Relaxed structures: C4H5NO4S

In C4H5NO4S, every S atom was replaced by Se or Te. Each began in the structure of C4H5NO4S, and the atoms and the lattice relaxed within its symmetry.

C4H5NO4S (P-1), relaxed in rVV10:
{"group": "P-1", "cell": {"a": 6.324, "b": 7.315, "c": 7.55, "alpha": 63.29, "beta": 73.62, "gamma": 77.49}, "sites": [["C", "2i", 0.1354, 0.2521, 0.2689], ["C", "2i", 0.2145, 0.4471, 0.1185], ["C", "2i", 0.2667, 0.5865, 0.1671], ["C", "2i", 0.3161, 0.8003, 0.0292], ["H", "2i", 0.0798, 0.0624, 0.5855], ["H", "2i", 0.1886, 0.9101, 0.0729], ["H", "2i", 0.2114, 0.4886, 0.9617], ["H", "2i", 0.3198, 0.8294, 0.8731], ["H", "2i", 0.4754, 0.8257, 0.0418], ["N", "2i", 0.1515, 0.1946, 0.4678], ["O", "2i", 0.0452, 0.1425, 0.2301], ["O", "2i", 0.2458, 0.2822, 0.7224], ["O", "2i", 0.2706, 0.541, 0.367], ["O", "2i", 0.4478, 0.7656, 0.553], ["S", "2i", 0.3234, 0.2972, 0.5181]]}

C4H5NO4S (P-1), relaxed in HSE06+D3(BJ):
{"group": "P-1", "cell": {"a": 6.431, "b": 7.299, "c": 7.604, "alpha": 63.5, "beta": 73.79, "gamma": 78.48}, "sites": [["C", "2i", 0.1336, 0.2486, 0.2726], ["C", "2i", 0.2121, 0.4431, 0.1226], ["C", "2i", 0.2641, 0.581, 0.1711], ["C", "2i", 0.3155, 0.7931, 0.0358], ["H", "2i", 0.0835, 0.0631, 0.5824], ["H", "2i", 0.1926, 0.9008, 0.0795], ["H", "2i", 0.2089, 0.4839, 0.9685], ["H", "2i", 0.3199, 0.8226, 0.8819], ["H", "2i", 0.4712, 0.8178, 0.0491], ["N", "2i", 0.1545, 0.1931, 0.4655], ["O", "2i", 0.0431, 0.1402, 0.2369], ["O", "2i", 0.2472, 0.2825, 0.7108], ["O", "2i", 0.2664, 0.5345, 0.3671], ["O", "2i", 0.4604, 0.7569, 0.5608], ["S", "2i", 0.3194, 0.3003, 0.5107]]}

C4H5NO4Se (P-1), relaxed in HSE06+D3(BJ):
{"group": "P-1", "cell": {"a": 6.633, "b": 7.408, "c": 7.646, "alpha": 63.98, "beta": 72.51, "gamma": 77.88}, "sites": [["C", "2i", 0.1267, 0.2514, 0.2791], ["C", "2i", 0.2063, 0.442, 0.1335], ["C", "2i", 0.263, 0.5781, 0.1777], ["C", "2i", 0.3116, 0.7852, 0.0363], ["H", "2i", 0.082, 0.0524, 0.5834], ["H", "2i", 0.1923, 0.8933, 0.0805], ["H", "2i", 0.2003, 0.4829, 0.9811], ["H", "2i", 0.3117, 0.8078, 0.8862], ["H", "2i", 0.4647, 0.8125, 0.0412], ["N", "2i", 0.1429, 0.1871, 0.4734], ["O", "2i", 0.0372, 0.1505, 0.2389], ["O", "2i", 0.2502, 0.2721, 0.7481], ["O", "2i", 0.2748, 0.5414, 0.3661], ["O", "2i", 0.4318, 0.778, 0.5605], ["Se", "2i", 0.3279, 0.2871, 0.5253]]}

C4H5NO4Te (P-1), relaxed in HSE06+D3(BJ) (doubtful: it relaxed to a cell whose proportions differ from the given one's by over 8%):
{"group": "P-1", "cell": {"a": 6.073, "b": 7.438, "c": 8.155, "alpha": 77.09, "beta": 69.65, "gamma": 77.8}, "sites": [["C", "2i", 0.2451, 0.3113, 0.0898], ["C", "2i", 0.2725, 0.9352, 0.6984], ["C", "2i", 0.4114, 0.1756, 0.1592], ["C", "2i", 0.4552, 0.7917, 0.7512], ["H", "2i", 0.0385, 0.5705, 0.1009], ["H", "2i", 0.0972, 0.9074, 0.7873], ["H", "2i", 0.2798, 0.9294, 0.5643], ["H", "2i", 0.2958, 0.0725, 0.7088], ["H", "2i", 0.4339, 0.0363, 0.1322], ["N", "2i", 0.1763, 0.485, 0.1416], ["O", "2i", 0.124, 0.3681, 0.5618], ["O", "2i", 0.1602, 0.2789, 0.9849], ["O", "2i", 0.33, 0.7453, 0.3376], ["O", "2i", 0.4695, 0.6244, 0.7074], ["Te", "2i", 0.2256, 0.5379, 0.3487]]}

C4H5NO4Se (P-1), held on the lattice of C4H5NO4S, relaxed in rVV10:
{"group": "P-1", "cell": {"a": 6.324, "b": 7.315, "c": 7.55, "alpha": 63.29, "beta": 73.63, "gamma": 77.49}, "sites": [["C", "2i", 0.1302, 0.258, 0.2681], ["C", "2i", 0.2157, 0.4498, 0.1188], ["C", "2i", 0.273, 0.593, 0.1604], ["C", "2i", 0.3208, 0.8052, 0.0115], ["H", "2i", 0.0653, 0.0602, 0.5849], ["H", "2i", 0.1938, 0.9174, 0.0515], ["H", "2i", 0.2135, 0.4881, 0.9626], ["H", "2i", 0.3199, 0.8247, 0.8592], ["H", "2i", 0.4812, 0.8351, 0.0169], ["N", "2i", 0.1256, 0.2003, 0.4721], ["O", "2i", 0.0451, 0.1482, 0.225], ["O", "2i", 0.2398, 0.2887, 0.7599], ["O", "2i", 0.286, 0.5627, 0.351], ["O", "2i", 0.4139, 0.7924, 0.5395], ["Se", "2i", 0.3303, 0.2912, 0.5347]]}

C4H5NO4Se (P-1), held on the lattice of C4H5NO4S, relaxed in HSE06+D3(BJ):
{"group": "P-1", "cell": {"a": 6.414, "b": 7.31, "c": 7.612, "alpha": 63.29, "beta": 73.88, "gamma": 78.49}, "sites": [["C", "2i", 0.129, 0.2517, 0.2726], ["C", "2i", 0.2131, 0.4442, 0.1235], ["C", "2i", 0.2688, 0.5858, 0.165], ["C", "2i", 0.3205, 0.7959, 0.0193], ["H", "2i", 0.0704, 0.0576, 0.5846], ["H", "2i", 0.1974, 0.9067, 0.0574], ["H", "2i", 0.211, 0.4818, 0.9698], ["H", "2i", 0.323, 0.8162, 0.8685], ["H", "2i", 0.4769, 0.8244, 0.0282], ["N", "2i", 0.136, 0.193, 0.4701], ["O", "2i", 0.0426, 0.1444, 0.232], ["O", "2i", 0.2407, 0.2866, 0.7447], ["O", "2i", 0.2771, 0.553, 0.3545], ["O", "2i", 0.4289, 0.7773, 0.5488], ["Se", "2i", 0.3249, 0.2953, 0.5249]]}
